Relaxed structures from a DFT study of interstitial Ta in As2Te3 (C2/m)

They can include metastable forms and reference structures, such as a clean host or a free molecule. Learned potentials proposed many of the starting structures, and made any amorphous part.

A periodic cell (As20TaTe30, charge +3), relaxed in r2SCAN+rVV10:
51
Lattice="-0.8559 0 9.9521 7.3066 -10.0542 0.0239 7.3066 10.0542 0.0239" pbc="T T T"
Te 5.349 -1.992 0.279
Te 5.38 1.936 0.349
Te 5.377 -5.93 0.353
Te 5.515 5.902 0.54
Te 12.821 0.165 0.571
Ta 11.042 -1.997 0.714
As 2.806 -1.985 1.404
As 2.847 1.925 1.404
As 10.15 4.15 1.43
As 9.934 -4.33 1.519
As 9.939 0.344 1.518
Te 7.549 8.064 2.823
Te 7.531 -8.021 2.901
Te 7.64 -3.976 2.931
Te 7.64 -0.009 2.933
Te 7.531 4.046 2.909
Te 3.725 -4.023 3.336
Te 3.722 0.042 3.338
Te 3.747 4.113 3.332
Te 11.054 1.958 3.355
Te 11.317 -1.985 3.497
As 1.267 -0.007 4.299
As 8.576 6.085 4.324
As 8.623 -6.113 4.436
As 8.792 -1.988 4.368
As 8.629 2.132 4.438
As 5.261 -6.041 5.688
As 5.148 -1.993 5.663
As 12.683 0.053 5.711
As 5.262 2.055 5.677
As 5.378 6.018 5.688
Te 2.656 -1.993 6.549
Te 2.765 2.132 6.532
Te 10.17 -4.004 6.627
Te 10.165 0.027 6.621
Te 10.067 3.928 6.559
Te 6.218 -3.996 7.125
Te 6.216 0.011 7.121
Te 6.401 8.061 7.147
Te 6.304 -7.968 7.247
Te 6.299 3.977 7.242
As 11.012 -1.985 8.172
As 3.555 -3.962 8.564
As 3.554 -0.021 8.557
As 10.962 2.107 8.638
As 3.656 3.96 8.609
Te 7.952 -1.991 9.37
Te 8.336 -6.056 9.592
Te 1.019 0.021 9.633
Te 8.334 2.064 9.591
Te 8.328 6.05 9.659

A periodic cell (As20TaTe30, charge +3, net moment 2 μB), relaxed in r2SCAN+rVV10 with forces of up to 0.23 eV/Å left:
51
Lattice="-0.8559 0 9.9521 7.3066 -10.0542 0.0239 7.3066 10.0542 0.0239" pbc="T T T"
Te 5.334 -1.987 0.297
Te 5.385 -5.909 0.377
Te 5.385 1.928 0.379
Te 12.886 0.13 0.541
Te 5.576 5.937 0.522
Ta 11.082 -1.991 0.737
As 2.792 -1.989 1.439
As 2.82 1.911 1.378
As 10.128 4.16 1.405
As 9.983 -4.328 1.536
As 9.97 0.338 1.532
Te 7.443 -8.035 2.791
Te 7.448 4.056 2.801
Te 7.473 8.063 2.79
Te 7.611 -3.944 2.899
Te 7.61 -0.039 2.913
Te 3.625 -4.019 3.348
Te 3.622 0.039 3.352
Te 10.968 1.979 3.4
Te 3.65 4.085 3.394
Te 11.303 -1.993 3.528
As 1.141 0.017 4.247
As 8.487 -6.142 4.349
As 8.454 6.062 4.274
As 8.764 -1.993 4.357
As 8.506 2.165 4.351
As 5.309 -6.025 5.721
As 5.231 -1.99 5.658
As 5.329 2.033 5.729
As 12.761 0.093 5.795
As 5.449 5.979 5.768
Te 2.754 -1.99 6.54
Te 2.819 2.14 6.526
Te 10.229 -4.029 6.62
Te 10.23 0.047 6.613
Te 10.107 3.928 6.561
Te 6.276 -3.983 7.137
Te 6.285 -0.01 7.151
Te 6.352 -7.923 7.293
Te 6.357 3.945 7.296
Te 6.352 8.059 7.266
As 10.971 -1.989 8.155
As 3.571 -3.947 8.527
As 3.578 -0.032 8.528
As 10.996 2.131 8.68
As 3.692 3.941 8.653
Te 8.012 -2.005 9.345
Te 8.364 -6.013 9.591
Te 1.037 0.023 9.588
Te 8.36 2.028 9.592
Te 8.338 6.05 9.613

A periodic cell (As20TaTe30, charge +1), relaxed in r2SCAN+rVV10 with forces of up to 0.11 eV/Å left:
51
Lattice="-0.8559 0 9.9521 7.3066 -10.0542 0.0239 7.3066 10.0542 0.0239" pbc="T T T"
Te 5.404 -6.079 0.305
Te 5.387 -1.958 0.293
Te 5.475 1.956 0.307
Te 5.534 6.027 0.3
Te 12.784 0.065 0.357
As 10.307 -4.016 0.994
As 2.847 -2.01 1.417
As 10.27 -0.018 1.523
As 2.984 2.041 1.508
As 10.188 4.014 1.491
Te 7.054 -4.02 2.477
Te 7.577 -7.988 2.801
Te 7.572 -0.048 2.823
Te 7.594 3.959 2.827
Te 7.58 8.098 2.81
Te 3.668 -4.024 3.422
Te 3.793 0.03 3.372
Te 11.106 1.974 3.399
Te 4.017 3.9 3.426
Te 11.31 -1.885 3.464
Ta 9.707 -4.02 3.579
As 7.808 -5.744 4.345
As 1.3 0.051 4.258
As 8.625 1.962 4.311
As 8.515 6.039 4.298
As 7.812 -2.3 4.352
As 5.143 -6.033 5.718
As 5.143 -2.017 5.716
As 12.627 0.045 5.733
As 5.237 1.95 5.653
As 5.458 6.04 5.814
Te 10.194 -4.015 6.426
Te 2.656 -2.008 6.634
Te 10.139 -0.061 6.591
Te 2.77 2.065 6.573
Te 9.965 4.005 6.667
Te 6.26 -7.985 7.22
Te 6.189 -4.024 7.193
Te 6.239 -0.049 7.188
Te 6.306 3.925 7.246
Te 6.335 8.117 7.302
As 3.461 -0.023 8.48
As 10.775 2.032 8.511
As 3.741 3.826 8.518
As 3.601 -4.022 8.616
As 11.071 -1.819 8.581
Te 8.45 -6.081 9.6
Te 8.454 -1.957 9.592
Te 1.027 0.037 9.68
Te 8.342 1.974 9.706
Te 8.342 6.017 9.748

A periodic cell (As20TaTe30, charge -1), relaxed in r2SCAN+rVV10 with forces of up to 0.16 eV/Å left:
51
Lattice="-0.8559 0 9.9521 7.3066 -10.0542 0.0239 7.3066 10.0542 0.0239" pbc="T T T"
Te 5.375 -1.908 0.24
Te 5.365 -6.076 0.283
Te 5.4 1.964 0.29
Te 5.421 5.993 0.376
Te 12.766 0.08 0.458
As 10.18 -3.963 1.069
As 2.884 -2.05 1.357
As 10.165 4.016 1.447
As 10.261 0.055 1.572
As 2.949 2.009 1.574
Te 7.102 -3.902 2.348
Te 7.551 8.049 2.829
Te 7.52 -0.005 2.855
Te 7.617 3.976 2.901
Te 7.577 -7.945 3.039
Te 3.763 -4.033 3.332
Te 4.089 3.968 3.343
Te 3.773 0.007 3.391
Te 11.175 -1.946 3.49
Te 11.054 1.975 3.454
Ta 9.532 -4.095 3.643
As 7.658 -2.308 4.312
As 1.291 -0.051 4.307
As 8.624 6.068 4.306
As 8.575 1.951 4.37
As 8.353 -6.14 4.87
As 5.012 2.111 5.58
As 5.946 -6.022 5.677
As 5.18 -2.059 5.746
As 12.599 0.009 5.775
As 5.427 6.066 5.835
Te 10.145 -3.951 6.446
Te 10.162 4.018 6.543
Te 2.62 -2.042 6.623
Te 10.102 -0.072 6.64
Te 2.588 2.087 6.585
Te 6.184 -0.052 7.152
Te 6.239 3.933 7.183
Te 6.317 -8.103 7.32
Te 6.307 -3.969 7.292
Te 6.348 8.112 7.31
As 3.502 -4.138 8.432
As 10.721 2.147 8.411
As 3.455 -0.045 8.475
As 3.656 3.93 8.574
As 11.04 -1.782 8.709
Te 8.386 -6.04 9.643
Te 8.405 -1.884 9.622
Te 1.001 0.021 9.698
Te 8.296 1.99 9.704
Te 8.283 5.993 9.734

A periodic cell (As20TaTe30, charge -3), relaxed in r2SCAN+rVV10 with forces of up to 0.17 eV/Å left:
51
Lattice="-0.8559 0 9.9521 7.3066 -10.0542 0.0239 7.3066 10.0542 0.0239" pbc="T T T"
Te 5.35 -6.163 0.275
Te 5.507 -1.886 0.309
Te 5.521 1.959 0.375
Te 12.214 0.03 0.529
Te 5.028 6.105 0.542
As 2.958 1.928 1.323
Ta 8.007 -2.261 1.394
As 2.813 -1.918 1.393
As 9.585 -4.318 1.543
As 10.162 4.101 1.486
As 9.35 0.029 1.643
Te 6.885 -4.507 2.57
Te 7.591 8.162 2.692
Te 7.603 4.002 2.944
Te 7.685 -7.986 3.002
Te 3.634 -3.968 3.347
Te 3.76 0.011 3.287
Te 11.383 2.161 3.428
Te 11.642 -1.809 3.543
Te 7.326 -0.436 3.474
Te 3.991 4.043 3.516
As 9.058 -2.396 3.863
As 8.456 6.104 4.267
As 1.364 0.01 4.358
As 8.817 -6.087 4.527
As 9.137 2.17 4.732
As 5.061 2.414 5.425
As 5.183 -6.214 5.611
As 5.25 6.263 5.59
As 12.546 -0.044 5.688
As 5.326 -2.055 5.81
Te 10 0.005 6.458
Te 2.624 2.127 6.492
Te 9.912 4.044 6.523
Te 10.087 -3.97 6.643
Te 2.841 -2.003 6.595
Te 6.21 0.083 7.112
Te 6.266 4.113 7.109
Te 6.299 -4.193 7.202
Te 6.313 8.115 7.189
Te 6.216 -7.989 7.269
As 3.748 0.18 8.373
As 3.58 4.244 8.538
As 10.58 1.842 8.609
As 3.749 -4.047 8.668
Te 8.114 -2.003 8.836
As 10.853 -2.026 8.798
Te 8.306 -6.054 9.511
Te 1.074 0.096 9.595
Te 8.426 6.035 9.628
Te 8.045 1.942 9.683

A periodic cell (As20TaTe30, charge +5), relaxed in r2SCAN+rVV10 with forces of up to 0.23 eV/Å left:
51
Lattice="-0.8559 0 9.9521 7.3066 -10.0542 0.0239 7.3066 10.0542 0.0239" pbc="T T T"
Te 5.326 -2.012 0.289
Te 5.377 -5.907 0.36
Te 5.374 1.89 0.351
Te 5.615 5.942 0.432
Te 12.916 0.093 0.47
Ta 11.167 -2.015 0.763
As 2.784 -2.016 1.418
As 2.825 1.843 1.359
As 10.13 4.185 1.383
As 10.024 -4.366 1.52
As 10.032 0.343 1.516
Te 7.403 -8.077 2.741
Te 7.391 4.054 2.725
Te 7.434 8.041 2.708
Te 7.611 -3.987 2.836
Te 7.603 -0.032 2.82
Te 3.568 -4.032 3.352
Te 3.576 0.002 3.35
Te 10.912 1.99 3.443
Te 3.621 4.047 3.417
Te 11.249 -2.005 3.537
As 1.076 -0.023 4.2
As 8.375 6.047 4.221
As 8.44 -6.176 4.329
As 8.704 -2.005 4.309
As 8.419 2.146 4.31
As 5.383 -6.026 5.721
As 5.29 -2.015 5.651
As 5.362 2.001 5.705
As 12.779 0.063 5.825
As 5.457 5.971 5.791
Te 2.815 -2.014 6.509
Te 2.836 2.11 6.481
Te 10.159 3.917 6.505
Te 10.226 -4.065 6.565
Te 10.238 0.057 6.567
Te 6.294 -3.997 7.178
Te 6.286 -0.023 7.16
Te 6.363 -7.953 7.311
Te 6.349 3.927 7.292
Te 6.211 8.041 7.444
As 10.842 -2.007 8.116
As 3.58 -3.942 8.501
As 3.581 -0.088 8.499
As 10.966 2.157 8.624
As 3.651 3.875 8.595
Te 8.067 -1.999 9.359
Te 8.363 -6.052 9.596
Te 1.04 -0.014 9.56
Te 8.369 2.029 9.59
Te 8.345 6.038 9.578

A periodic cell (As20TaTe30, charge -2, net moment 1 μB), relaxed in r2SCAN+rVV10:
51
Lattice="-0.8559 0 9.9521 7.3066 -10.0542 0.0239 7.3066 10.0542 0.0239" pbc="T T T"
Te 5.431 -1.877 0.245
Te 5.401 -6.089 0.273
Te 5.44 1.979 0.315
Te 12.809 0.07 0.442
Te 5.39 5.99 0.388
As 10.13 -3.989 1.058
As 2.927 -2.074 1.361
As 10.156 4.028 1.398
As 2.981 1.976 1.583
As 10.344 0.006 1.662
Te 7.053 -3.878 2.365
Te 7.56 8.062 2.799
Te 7.557 0.032 2.88
Te 7.633 3.97 2.89
Te 7.579 -7.94 3
Te 3.746 -4.023 3.391
Te 3.781 0.02 3.412
Te 4.108 3.984 3.371
Te 11.195 -1.96 3.505
Te 11.115 2 3.479
Ta 9.498 -4.112 3.664
As 7.681 -2.315 4.325
As 1.268 -0.052 4.268
As 8.576 6.064 4.276
As 8.608 1.947 4.362
As 8.328 -6.155 4.837
As 4.922 2.145 5.53
As 5.93 -6.03 5.677
As 12.421 -0.001 5.658
As 5.216 -2.053 5.777
As 5.379 6.044 5.821
Te 10.104 -3.953 6.466
Te 2.534 2.076 6.626
Te 10.161 4.044 6.592
Te 2.651 -2.022 6.673
Te 9.992 -0.062 6.689
Te 6.177 0.005 7.12
Te 6.27 -8.168 7.225
Te 6.216 3.915 7.162
Te 6.294 8.168 7.203
Te 6.368 -3.98 7.302
As 10.743 2.133 8.412
As 3.617 -4.132 8.45
As 3.499 -0.024 8.465
As 3.642 3.884 8.592
As 11.049 -1.79 8.721
Te 8.356 -6.084 9.626
Te 8.402 -1.863 9.659
Te 1.042 0.031 9.729
Te 8.328 1.984 9.721
Te 8.342 6.017 9.716

A periodic cell (As20TaTe30, net moment 1 μB), relaxed in r2SCAN+rVV10 with forces of up to 0.16 eV/Å left:
51
Lattice="-0.8559 0 9.9521 7.3066 -10.0542 0.0239 7.3066 10.0542 0.0239" pbc="T T T"
Te 5.375 -1.907 0.241
Te 5.409 -6.068 0.296
Te 5.395 1.979 0.281
Te 5.37 6 0.374
Te 12.744 0.083 0.463
As 10.14 -3.949 1.065
As 2.877 -2.066 1.366
As 10.208 4.002 1.461
As 10.238 0.057 1.575
As 2.954 1.99 1.575
Te 7.067 -3.885 2.415
Te 7.506 0.025 2.846
Te 7.622 3.986 2.821
Te 7.546 8.034 2.79
Te 7.583 -7.964 3.033
Te 4.126 3.979 3.335
Te 3.739 -4.033 3.352
Te 3.764 0.001 3.383
Te 11.155 -1.942 3.48
Te 11.044 1.984 3.45
Ta 9.535 -4.13 3.646
As 7.711 -2.265 4.346
As 1.274 -0.071 4.291
As 8.552 1.983 4.343
As 8.576 6.053 4.28
As 8.328 -6.159 4.881
As 5.032 2.12 5.549
As 5.844 -6.048 5.748
As 5.208 -2.055 5.766
As 12.625 -0.013 5.808
As 5.408 6.076 5.82
Te 10.128 -3.933 6.445
Te 2.575 2.101 6.533
Te 10.235 4.005 6.54
Te 2.644 -2.044 6.611
Te 10.12 -0.057 6.638
Te 6.179 -0.017 7.141
Te 6.227 3.948 7.165
Te 6.361 -3.975 7.305
Te 6.35 -8.118 7.352
Te 6.323 8.092 7.354
As 10.759 2.117 8.441
As 3.571 -4.125 8.47
As 3.453 -0.067 8.487
As 3.614 3.916 8.552
As 11.015 -1.784 8.713
Te 8.371 -6.041 9.641
Te 8.384 -1.87 9.617
Te 1.004 0.013 9.707
Te 8.325 2.009 9.677
Te 8.355 5.979 9.693

A periodic cell (As20TaTe30, charge +2, net moment 1 μB), relaxed in r2SCAN+rVV10 with forces of up to 0.14 eV/Å left:
51
Lattice="-0.8559 0 9.9521 7.3066 -10.0542 0.0239 7.3066 10.0542 0.0239" pbc="T T T"
Te 5.398 -5.935 0.343
Te 5.296 -1.991 0.282
Te 5.399 1.951 0.342
Te 12.814 0.098 0.524
Te 5.5 5.975 0.497
Ta 10.885 -1.995 0.719
As 2.767 -1.978 1.369
As 2.855 1.934 1.402
As 10.157 4.15 1.423
As 9.888 -4.337 1.535
As 9.876 0.337 1.55
Te 7.519 -8.033 2.845
Te 7.5 8.066 2.798
Te 7.522 4.069 2.851
Te 7.599 -4.007 2.99
Te 7.601 -0.001 2.998
Te 3.707 -4.006 3.307
Te 3.696 0.027 3.31
Te 3.702 4.077 3.349
Te 11.001 1.993 3.37
Te 11.272 -1.994 3.485
As 1.24 -0.014 4.247
As 8.563 6.098 4.279
As 8.594 -6.178 4.428
As 8.777 -2.008 4.39
As 8.589 2.203 4.423
As 5.258 -6.053 5.712
As 5.239 -1.987 5.667
As 12.751 0.044 5.728
As 5.299 2.073 5.711
As 5.44 6.028 5.716
Te 2.735 -1.986 6.492
Te 2.802 2.13 6.518
Te 10.075 3.939 6.554
Te 10.229 -3.948 6.66
Te 10.236 -0.028 6.657
Te 6.588 8.062 7.022
Te 6.274 -3.993 7.123
Te 6.289 0.012 7.13
Te 6.322 -7.973 7.256
Te 6.337 3.994 7.265
As 11.065 -1.985 8.271
As 3.56 -3.983 8.537
As 3.574 -0.006 8.541
As 10.987 2.026 8.693
As 3.679 4.023 8.651
Te 7.742 -2.006 9.512
Te 8.329 -6.046 9.599
Te 1.021 0.041 9.588
Te 8.331 2.039 9.608
Te 8.321 6.04 9.617

A periodic cell (As20TaTe30, charge +4, net moment 1 μB), relaxed in r2SCAN+rVV10 with forces of up to 0.18 eV/Å left:
51
Lattice="-0.8559 0 9.9521 7.3066 -10.0542 0.0239 7.3066 10.0542 0.0239" pbc="T T T"
Te 5.354 -1.988 0.281
Te 5.365 -5.914 0.372
Te 5.372 1.931 0.372
Te 12.893 0.129 0.54
Te 5.59 5.941 0.513
Ta 11.135 -1.996 0.75
As 2.827 -1.99 1.441
As 2.822 1.894 1.387
As 10.123 4.176 1.413
As 9.992 -4.322 1.532
As 9.991 0.334 1.531
Te 7.436 -8.051 2.796
Te 7.434 4.07 2.804
Te 7.487 8.063 2.766
Te 7.602 -3.96 2.877
Te 7.603 -0.029 2.879
Te 3.622 -4.022 3.36
Te 3.622 0.037 3.363
Te 10.969 1.968 3.425
Te 3.658 4.096 3.407
Te 11.282 -1.991 3.532
As 8.746 -1.994 4.345
As 1.135 -0.002 4.251
As 8.489 2.143 4.35
As 8.445 6.076 4.279
As 8.481 -6.127 4.353
As 5.339 -6.025 5.728
As 5.231 -1.991 5.666
As 5.337 2.04 5.72
As 12.772 0.069 5.789
As 5.466 6.008 5.767
Te 2.755 -1.99 6.542
Te 2.822 2.137 6.525
Te 10.125 3.93 6.546
Te 10.24 -4.029 6.592
Te 10.236 0.046 6.59
Te 6.261 -3.986 7.167
Te 6.261 0.005 7.162
Te 6.353 -7.942 7.31
Te 6.354 3.956 7.302
Te 6.304 8.066 7.368
As 10.931 -1.99 8.148
As 3.564 -3.941 8.531
As 3.568 -0.037 8.527
As 10.967 2.146 8.649
As 3.666 3.925 8.624
Te 8.08 -1.992 9.285
Te 8.362 -6.031 9.596
Te 1.037 0.008 9.605
Te 8.355 2.044 9.596
Te 8.338 6.061 9.63

A periodic cell (As20TaTe30, charge +3), relaxed in r2SCAN+rVV10 with forces of up to 0.12 eV/Å left:
51
Lattice="-0.8559 0 9.9521 7.3066 -10.0542 0.0239 7.3066 10.0542 0.0239" pbc="T T T"
Te 5.434 -2.009 0.309
Te 5.359 6.021 0.33
Te 12.667 0.018 0.353
Te 5.399 -5.89 0.462
Te 5.403 1.867 0.466
As 2.817 -2.01 1.334
As 10.233 -4.347 1.4
As 10.234 0.326 1.4
As 2.788 1.838 1.387
As 10.093 4.193 1.411
Ta 8.976 -2.01 2.18
Te 7.301 -8.117 2.514
Te 7.303 4.097 2.52
Te 7.43 8.04 2.456
Te 7.21 -3.909 2.982
Te 7.21 -0.11 2.983
Te 3.432 -4.027 3.417
Te 3.429 0.007 3.414
Te 10.746 2.036 3.403
Te 3.435 3.995 3.38
Te 11.413 -2.014 3.489
As 8.213 -6.142 4.078
As 0.893 -0.035 4.051
As 8.217 2.121 4.08
As 8.204 6.07 4.079
As 9.392 -2.014 5.076
As 5.479 -2.012 5.736
As 5.389 -6.034 5.764
As 5.391 2.012 5.766
As 5.31 5.998 5.837
As 12.613 0.035 5.859
Te 2.958 -2.01 6.51
Te 2.894 2.034 6.547
Te 10.085 -4.132 6.644
Te 10.08 0.112 6.644
Te 10.199 4.003 6.571
Te 6.292 -8.037 7.325
Te 6.394 -4.034 7.254
Te 6.394 0.009 7.255
Te 6.293 4.013 7.328
Te 6.28 8.045 7.301
As 3.657 -3.928 8.508
As 3.656 -0.095 8.505
As 10.826 -2.008 8.582
As 3.655 3.729 8.643
As 10.959 2.302 8.665
Te 8.157 -2.018 9.419
Te 1.075 -0.045 9.493
Te 8.382 6.073 9.518
Te 8.356 -6.07 9.595
Te 8.353 2.048 9.596

A periodic cell (As20TaTe30, charge -3), relaxed in r2SCAN+rVV10 with forces of up to 0.14 eV/Å left:
51
Lattice="-0.8559 0 9.9521 7.3066 -10.0542 0.0239 7.3066 10.0542 0.0239" pbc="T T T"
Te 5.729 6.037 0.331
Te 4.95 -6.059 0.381
Te 4.863 -2.04 0.395
Te 5.438 2.075 0.552
Te 12.724 -0.067 0.663
As 2.342 -1.656 1.229
As 9.757 3.683 1.388
As 2.726 2.216 1.512
As 10.103 -3.978 1.61
As 9.993 -0.205 1.552
Te 7.427 -4.004 1.804
Te 7.224 -7.882 2.491
Te 7.139 -0.177 2.486
Te 4.239 -3.862 3.088
Te 6.947 3.957 3.065
Te 6.894 8.119 3.136
Te 3.29 -0.019 3.297
Te 10.582 1.944 3.359
Te 3.255 4.062 3.606
Te 10.455 -2.03 3.657
As 0.713 0.201 4.09
As 7.951 1.807 4.094
Ta 6.564 -4.061 4.395
As 8.037 -6.282 4.554
As 7.897 -1.76 4.598
As 9.224 6.001 4.993
As 6.683 6.071 5.39
As 5.151 -6.123 5.52
As 5.589 1.776 5.885
As 12.964 0.274 5.982
Te 2.748 -2.031 6.429
Te 10.965 -3.976 6.452
As 5.4 -2.791 6.518
Te 10.414 0.033 6.535
Te 9.893 3.941 6.461
Te 3.003 1.97 6.586
Te 8.126 -4.041 6.737
Te 6.681 3.803 7.232
Te 6.748 8.237 7.237
Te 6.307 -0.309 7.417
Te 6.241 -7.574 7.46
As 3.231 -4.037 8.61
As 11.23 -2.083 8.607
As 3.904 4.112 8.582
As 3.612 0.277 8.669
As 10.916 1.741 8.779
Te 8.601 -5.946 9.533
Te 8.647 -2.074 9.486
Te 0.924 0.298 9.47
Te 8.044 6.006 9.52
Te 8.23 1.768 9.559

A periodic cell (As20TaTe30, charge +5), relaxed in HSE06:
51
Lattice="-0.8559 0 9.9521 7.3066 -10.0542 0.0239 7.3066 10.0542 0.0239" pbc="T T T"
Te 5.356 -5.907 0.342
Te 5.307 -2.011 0.277
Te 5.354 1.885 0.336
Te 12.903 0.094 0.447
Te 5.601 5.943 0.407
Ta 11.161 -2.016 0.772
As 2.789 -2.015 1.403
As 2.841 1.828 1.369
As 10.146 4.198 1.389
As 10.046 -4.399 1.515
As 10.06 0.377 1.508
Te 7.429 -8.063 2.742
Te 7.42 4.04 2.72
Te 7.455 8.042 2.698
Te 7.666 -4.004 2.811
Te 7.661 -0.015 2.794
Te 3.569 -4.029 3.342
Te 3.578 0 3.34
Te 3.626 4.051 3.43
Te 11.259 -2.006 3.524
Te 10.919 1.985 3.455
As 1.095 -0.021 4.177
As 8.39 6.044 4.194
As 8.454 -6.157 4.322
As 8.734 -2.004 4.269
As 8.433 2.127 4.301
As 5.369 -6.037 5.73
As 5.28 -2.014 5.693
As 5.345 2.014 5.714
As 12.752 0.066 5.84
As 5.433 5.968 5.808
Te 2.814 -2.015 6.526
Te 2.841 2.122 6.483
Te 10.167 3.909 6.509
Te 10.223 -4.063 6.57
Te 10.234 0.053 6.57
Te 6.265 -4.006 7.195
Te 6.253 -0.01 7.184
Te 6.34 -7.956 7.313
Te 6.323 3.928 7.298
Te 6.129 8.041 7.442
As 10.812 -2.006 8.11
As 3.571 -3.936 8.514
As 3.564 -0.094 8.513
As 10.949 2.192 8.612
As 3.635 3.841 8.589
Te 8.062 -2.001 9.385
Te 8.386 -6.07 9.607
Te 1.049 -0.017 9.589
Te 8.394 2.044 9.599
Te 8.36 6.043 9.608

A periodic cell (As20TaTe30, charge +4, net moment 1 μB), relaxed in HSE06:
51
Lattice="-0.8559 0 9.9521 7.3066 -10.0542 0.0239 7.3066 10.0542 0.0239" pbc="T T T"
Te 5.334 -1.993 0.268
Te 5.352 -5.908 0.356
Te 5.354 1.924 0.356
Te 12.874 0.134 0.52
Te 5.571 5.937 0.492
Ta 11.128 -1.995 0.757
As 2.83 -1.989 1.422
As 2.839 1.879 1.389
As 10.144 4.193 1.412
As 10.015 -4.353 1.532
As 10.017 0.365 1.531
Te 7.47 -8.047 2.803
Te 7.469 4.065 2.806
Te 7.504 8.062 2.753
Te 7.662 -3.969 2.864
Te 7.661 -0.015 2.865
Te 3.626 -4.018 3.349
Te 3.624 0.034 3.352
Te 10.971 1.974 3.431
Te 3.662 4.094 3.414
Te 11.294 -1.99 3.524
As 1.156 -0.007 4.225
As 8.5 -6.118 4.343
As 8.779 -1.991 4.313
As 8.506 2.134 4.341
As 8.465 6.078 4.25
As 5.319 -6.033 5.74
As 5.212 -1.992 5.703
As 5.318 2.048 5.735
As 12.738 0.073 5.803
As 5.433 6 5.779
Te 2.826 2.147 6.537
Te 10.229 -4.028 6.595
Te 2.75 -1.991 6.562
Te 10.226 0.047 6.591
Te 10.131 3.922 6.559
Te 6.229 -3.99 7.181
Te 6.228 0.007 7.179
Te 6.327 -7.944 7.309
Te 6.329 3.958 7.303
Te 6.231 8.063 7.353
As 10.896 -1.988 8.131
As 3.556 -3.94 8.539
As 3.557 -0.041 8.538
As 3.651 3.902 8.628
As 10.955 2.168 8.653
Te 8.087 -1.99 9.298
Te 8.382 -6.042 9.611
Te 1.052 0.01 9.626
Te 8.379 2.052 9.613
Te 8.357 6.063 9.65

A periodic cell (As20TaTe30, charge +1), relaxed in HSE06:
51
Lattice="-0.8559 0 9.9521 7.3066 -10.0542 0.0239 7.3066 10.0542 0.0239" pbc="T T T"
Te 5.393 -6.068 0.288
Te 5.376 -1.971 0.28
Te 12.767 0.053 0.338
Te 5.459 1.958 0.29
Te 5.52 6.033 0.267
As 10.317 -4.017 0.991
As 2.861 -2.006 1.41
As 10.286 -0.008 1.526
As 2.999 2.037 1.519
As 10.203 4.012 1.478
Te 7.088 -4.018 2.505
Te 7.613 -7.979 2.806
Te 7.606 -0.054 2.82
Te 7.63 3.955 2.811
Te 7.616 8.099 2.799
Te 3.676 -4.027 3.411
Te 3.792 0.041 3.366
Te 11.106 1.967 3.385
Te 4.015 3.884 3.424
Te 11.308 -1.864 3.464
Ta 9.741 -4.015 3.581
As 1.325 0.054 4.242
As 7.834 -5.735 4.346
As 8.649 1.955 4.285
As 8.539 6.034 4.271
As 7.835 -2.305 4.351
As 5.101 -6.03 5.729
As 5.097 -2.019 5.726
As 5.209 1.961 5.676
As 12.586 0.037 5.75
As 5.453 6.038 5.799
Te 10.222 -4.02 6.398
Te 10.125 -0.047 6.622
Te 2.766 2.056 6.605
Te 2.641 -2 6.651
Te 9.95 3.996 6.682
Te 6.211 -7.977 7.21
Te 6.148 -4.023 7.159
Te 6.19 -0.056 7.18
Te 6.267 3.928 7.242
Te 6.293 8.113 7.291
As 3.464 -0.035 8.495
As 10.778 2.041 8.523
As 3.717 3.825 8.525
As 3.593 -4.022 8.634
As 11.047 -1.818 8.577
Te 8.47 -6.069 9.62
Te 8.475 -1.97 9.609
Te 1.047 0.03 9.701
Te 8.363 1.975 9.727
Te 8.38 6.02 9.778

A periodic cell (As20TaTe30, net moment 1 μB), relaxed in HSE06:
51
Lattice="-0.8559 0 9.9521 7.3066 -10.0542 0.0239 7.3066 10.0542 0.0239" pbc="T T T"
Te 5.388 -1.892 0.201
Te 5.382 1.968 0.229
Te 5.437 -6.064 0.264
Te 5.359 5.975 0.42
Te 12.701 0.066 0.472
As 10.151 -3.945 1.123
As 2.948 -2.089 1.348
As 2.95 1.817 1.433
As 10.242 4.017 1.466
As 10.222 0.087 1.571
Te 7.135 -3.843 2.428
Te 7.713 4.004 2.828
Te 7.525 0.023 2.853
Te 7.605 8.004 2.881
Te 7.603 -8.043 3.05
Te 3.813 -4.02 3.326
Te 3.818 0.02 3.335
Te 4.188 4.026 3.394
Te 11.155 -1.943 3.517
Te 11.053 1.951 3.471
Ta 9.568 -4.125 3.71
As 1.386 -0.09 4.323
As 8.568 1.971 4.327
As 8.684 6.047 4.316
As 7.742 -2.244 4.357
As 8.339 -6.229 4.846
As 4.812 2.373 5.44
As 5.947 -6.113 5.643
As 5.152 -2.093 5.717
As 12.517 -0.011 5.805
As 5.334 6.19 5.797
Te 10.098 -3.909 6.488
Te 2.438 2.201 6.541
Te 2.629 -2.065 6.609
Te 10.173 3.963 6.589
Te 10.047 -0.044 6.733
Te 6.131 4.041 7.089
Te 6.329 -4.012 7.174
Te 6.136 -0.165 7.196
Te 6.268 -8.129 7.32
Te 6.248 8.158 7.36
As 3.568 -4.253 8.408
As 3.61 -0.123 8.408
As 10.76 2.133 8.494
As 3.63 4.014 8.644
As 10.915 -1.743 8.718
Te 8.385 -5.986 9.666
Te 8.333 -1.891 9.67
Te 1.035 -0.013 9.713
Te 8.351 2.009 9.742
Te 8.426 5.968 9.711
